Monoclinic PbSi3C from first principles

PbSi3C was modelled from SnSi3C (C2/m; itself made from Si by substitution) by replacing Sn by Pb.

How was it computed?
The geometry is from PBE (VASP, 520 eV cutoff) under symmetry constraints.

Computing times, on virtual CPUs of a shared server
Method | k-points | One run
PBE (VASP) | 10×10×10 | 3.1 min on 8 CPUs
r2SCAN (VASP) | 10×10×10 | 10 min on 8 CPUs
One run is the wall time to compute the 10-atom cell from scratch, at fixed geometry with those k-points, plus any analysis of its bands, orbitals and charges, which differs between methods.

An atom moved by 0.9 Å as the cell relaxed, so its bonds may not be those that it was built with. The cell's proportions changed by 28% as it relaxed. A machine-learned potential finds that this structure, once disturbed, distorts and gains at least 36 meV per atom. The density of states is a broadened average over interpolated bands, and can be 20% or more from the value at the Fermi level itself. The formation energy's elemental references include diamond-cubic C.

Where are the atoms?
The crystal is monoclinic (C2/m). Its primitive cell in extended XYZ format, in Å:
10
Lattice="0 -3.1197 0 -5.5699 1.5599 0.5131 -0.787 1.5599 -10.8642" pbc="T T T"
C -1.07 -1.56 -10.137
C -5.286 1.56 -0.214
Si -0.671 0 -9.039
Si -3.379 -1.56 -0.434
Si -2.978 1.56 -9.917
Si -5.686 0 -1.312
Si -2.41 -1.56 -2.53
Si -3.947 1.56 -7.821
Pb -1.815 0 -6.462
Pb -4.541 0 -3.889

What does the calculation predict?
Method | Formation energy (eV/atom) | Volume per atom (Å³) | Density of states at E_F (states/eV per atom)
PBE | 0.353 | 19.00 | 0.22

It has no band gap in PBE, and the states at the Fermi level are mainly Si p and Pb p. Local-orbital PBE in the program CP2K has no result, as its relaxation didn't settle in 14 steps. Local-orbital PBE in the program SIESTA has no result, as its relaxation didn't settle in 14 steps.

What is known of its stability?
In PBE it is unstable against its elements.